Relaxed structures: Pt4AgCuIn2

A uniaxial stress strained Pt4AgCuIn2 along [110]. Positive strain is tensile. The atoms and the rest of the lattice relaxed, so that the only stress is the imposed one.

Pt4AgCuIn2 (P4/mmm), -1.5% uniaxial strain along [110], relaxed in LDA (VASP):
{"group": "Cmmm", "cell": {"a": 5.615, "b": 5.704, "c": 7.672}, "sites": [["Ag", "2a", 0, 0, 0], ["Cu", "2d", 0, 0, 0.5], ["In", "2b", 0, 0.5, 0], ["In", "2c", 0, 0.5, 0.5], ["Pt", "8m", 0.25, 0.25, 0.2591]]}

Pt4AgCuIn2 (P4/mmm), -3% uniaxial strain along [110], relaxed in LDA (VASP):
{"group": "Cmmm", "cell": {"a": 5.529, "b": 5.707, "c": 7.744}, "sites": [["Ag", "2a", 0, 0, 0], ["Cu", "2d", 0, 0, 0.5], ["In", "2b", 0, 0.5, 0], ["In", "2c", 0, 0.5, 0.5], ["Pt", "8m", 0.25, 0.25, 0.2589]]}

Pt4AgCuIn2 (P4/mmm), -4.5% uniaxial strain along [110], relaxed in LDA (VASP):
{"group": "Cmmm", "cell": {"a": 5.444, "b": 5.712, "c": 7.814}, "sites": [["Ag", "2a", 0, 0, 0], ["Cu", "2d", 0, 0, 0.5], ["In", "2b", 0, 0.5, 0], ["In", "2c", 0, 0.5, 0.5], ["Pt", "8m", 0.25, 0.25, 0.2588]]}

Pt4AgCuIn2 (P4/mmm), -4.5% uniaxial strain along [110], other dimensions held, relaxed in LDA (VASP):
{"group": "Cmmm", "cell": {"a": 5.444, "b": 5.7, "c": 7.601}, "sites": [["Ag", "2a", 0, 0, 0], ["Cu", "2d", 0, 0, 0.5], ["In", "2b", 0, 0.5, 0], ["In", "2c", 0, 0.5, 0.5], ["Pt", "8m", 0.25, 0.25, 0.2588]]}
